Crystal record: C6H12As2O8 (P-1)

This crystal was modelled from C6H12N2O8 (P-1) by replacing N by As.

Method
HSE06+D3: hybrid DFT (VASP), gave the structure
r2SCAN+D3(BJ): meta-GGA DFT (our DFT code), relaxed for itself

Computing times, on virtual CPUs of a shared AMD EPYC server
Method | k-points | One run
HSE06+D3 (VASP) | 3×3×2 | not given
r2SCAN+D3(BJ) (our DFT code) | 4×4×3 | 69 s on 1 CPU
MS1 (VASP) | 4×4×3 | not given
r2SCAN (VASP) | 4×4×3 | not given
DD-r2SCANH (our DFT code) | 2×2×2 | 1.9 min on 1 CPU
One run is the wall time to compute the 28-atom cell from scratch, at fixed geometry with those k-points, plus any analysis of its bands, orbitals and charges, which differs between methods. One run of DD-r2SCANH (our DFT code) leaves out the run for its permittivity. Semilocal runs correct the energies, forces and stresses of HSE06+D3 (VASP) for a coarse k-mesh, and a single run's time leaves them out.

An atom moved by 1.6 Å as the cell relaxed, so its bonds may not be those that it was built with. The cell's proportions changed by 35% as it relaxed. The formation energy's elemental references include diamond-cubic C. HSE06+D3 (VASP): In tests on layered crystals, this functional mostly had a layer's own lattice within 1%, but put the layers 2 to 3% too far apart. The HSE06+D3 k-mesh is coarse, which can put its gap about 0.05 eV off.

Structure
Triclinic, P-1 (No. 2), with a = 6.014 Å, b = 6.468 Å, c = 9.389 Å, α = 77.6°, β = 74.3°, γ = 63.3°
H 2i (0.037, 0.825, 0.461), 2i (0.670, 0.495, 0.200), 2i (0.217, 0.316, 0.866), 2i (0.301, 0.316, 0.270), 2i (0.347, 0.018, 0.319), 2i (0.442, 0.799, 0.077)
C 2i (0.645, 0.086, 0.346), 2i (0.374, 0.159, 0.346), 2i (0.102, 0.897, 0.038)
As 2i (0.173, 0.233, 0.552)
O 2i (0.627, 0.660, 0.166), 2i (0.763, 0.204, 0.286), 2i (0.306, 0.926, 0.018), 2i (0.063, 0.729, 0.107)

Properties
Band gap (eV): HSE06+D3 gives 3.27, r2SCAN+D3(BJ) gives 2.27
Formation energy (eV/atom): r2SCAN+D3(BJ) gives −0.620
Volume per atom (Å³): HSE06+D3 gives 11.15, r2SCAN+D3(BJ) gives 10.89

In HSE06+D3 the gap is indirect; the valence edge is mainly As p and O p. The hybrid DD-r2SCANH in our DFT code disagrees on the band gap, giving 5.15 eV. The machine-learned potential MACE-MPA-0+D3(BJ) has no result, as it relaxes the crystal to another structure.

Stability
At 0 K, rVV10 in our DFT code finds no imaginary vibration at the zone centre.